Crystal record: LuYAl2O6 (R32)

LuYAl2O6 was built from LaYAl2O6 (R32; itself made from LaAlO3 by substitution) by replacing La by Lu.

How was it computed?
VASP relaxed the cell in PBE, with PBE PAW potentials (O, Al, Y_sv, Lu_3), a 520 eV cutoff, Gaussian smearing of 0.02 eV. That geometry also served for the hybrid HSE06@PBE (GPAW). A copy was also relaxed with the machine-learned potential MACE-MPA-0.

Computing times, on virtual CPUs of a shared server
Method | k-points | One run
PBE (VASP) | 6×6×6 | not given
SCAN (VASP) | 6×6×6 | not given
HSE06@PBE (GPAW) | 3×3×3 | 2 min on 2 CPUs
MACE-MPA-0 | n/a | under 1 s on 1 CPU
One run is the wall time to compute the 10-atom cell from scratch, at fixed geometry with those k-points, plus any analysis of its bands, orbitals and charges, which differs between methods.

A machine-learned potential finds that this structure, once disturbed, distorts and gains at least 7 meV per atom. PBE (VASP): With the Lu_3 pseudopotential, Lu's bonds to O and F come out up to about 1% shorter than in all-electron runs with the same functional, and volumes up to 4% smaller.

Where are the atoms?
The crystal is trigonal (R32). Its primitive cell in extended XYZ format, in Å:
10
Lattice="2.6397 1.5241 4.2276 -2.6397 1.5241 4.2276 0 -3.0481 4.2276" pbc="T T T"
O 1.526 -0.406 4.228
O -1.114 -1.118 4.228
O -0.412 1.524 4.228
O 1.091 1.891 6.341
O -2.183 0 6.341
O 1.091 -1.891 6.341
Al 0 0 9.511
Al 0 0 3.172
Y 0 0 0
Lu 0 0 6.341

What does the calculation predict?
Method | Band gap (eV) | Formation energy (eV/atom) | Volume per atom (Å³) | Harmonic-mean electron mass (m_e)
PBE | 5.27 | −3.310 | 10.20 | 0.625
HSE06@PBE | 7.14 | n/a | n/a | n/a
MACE-MPA-0 | n/a | −3.448 | 10.18 | n/a

In PBE the gap is direct; the valence edge is mainly O p. SCAN in the program VASP disagrees on the harmonic-mean electron mass, giving 1.132 m_e. Local-orbital PBE in the program SIESTA disagrees on the harmonic-mean electron mass, giving 1.010 m_e.

What is known of its stability?
At 0 K, MACE-MPA-0 finds it unstable, with imaginary vibration at the zone centre (down to 48i cm⁻¹).